Relaxed structures: MgCd3Te4

A uniaxial stress strained MgCd3Te4 along [11-20]. Positive strain is tensile. The atoms and the rest of the lattice relaxed, so that the only stress is the imposed one.

MgCd3Te4 (P3m1), +1% uniaxial strain along [11-20], relaxed in PBE (GPAW):
{"group": "Cm", "cell": {"a": 8.012, "b": 4.693, "c": 15.164, "beta": 90.0}, "sites": [["Cd", "2a", 0.1661, 0.5, 0.7521], ["Cd", "2a", 0.1662, 0.5, 0.2484], ["Cd", "2a", 0.3339, 0, 0.4999], ["Mg", "2a", 0.3338, 0, 0.9984], ["Te", "2a", 0.169, 0.5, 0.9407], ["Te", "2a", 0.1691, 0.5, 0.437], ["Te", "2a", 0.3309, 0, 0.6887], ["Te", "2a", 0.331, 0, 0.1847]]}

MgCd3Te4 (P3m1), +2% uniaxial strain along [11-20], relaxed in PBE (GPAW):
{"group": "Cm", "cell": {"a": 7.976, "b": 4.74, "c": 15.132, "beta": 90.01}, "sites": [["Cd", "2a", 0.1655, 0.5, 0.7519], ["Cd", "2a", 0.1656, 0.5, 0.2482], ["Cd", "2a", 0.3345, 0, 0.4997], ["Mg", "2a", 0.3344, 0, 0.9982], ["Te", "2a", 0.1715, 0.5, 0.941], ["Te", "2a", 0.1716, 0.5, 0.4372], ["Te", "2a", 0.3284, 0, 0.6889], ["Te", "2a", 0.3285, 0, 0.1849]]}

MgCd3Te4 (P3m1), +3% uniaxial strain along [11-20], relaxed in PBE (GPAW):
{"group": "Cm", "cell": {"a": 7.939, "b": 4.786, "c": 15.099, "beta": 90.01}, "sites": [["Cd", "2a", 0.1647, 0.5, 0.7517], ["Cd", "2a", 0.1649, 0.5, 0.2479], ["Cd", "2a", 0.3353, 0, 0.4995], ["Mg", "2a", 0.3351, 0, 0.998], ["Te", "2a", 0.1741, 0.5, 0.9412], ["Te", "2a", 0.1742, 0.5, 0.4374], ["Te", "2a", 0.3257, 0, 0.6891], ["Te", "2a", 0.3259, 0, 0.1851]]}

MgCd3Te4 (P3m1), +3% uniaxial strain along [11-20], other dimensions held, relaxed in PBE (GPAW):
{"group": "Cm", "cell": {"a": 8.048, "b": 4.786, "c": 15.196, "beta": 90.0}, "sites": [["Cd", "2a", 0.1654, 0.5, 0.2484], ["Cd", "2a", 0.1656, 0.5, 0.752], ["Cd", "2a", 0.3346, 0, 0.5005], ["Mg", "2a", 0.3344, 0, 0.0019], ["Te", "2a", 0.1713, 0.5, 0.0589], ["Te", "2a", 0.1715, 0.5, 0.5626], ["Te", "2a", 0.3285, 0, 0.3109], ["Te", "2a", 0.3287, 0, 0.8147]]}
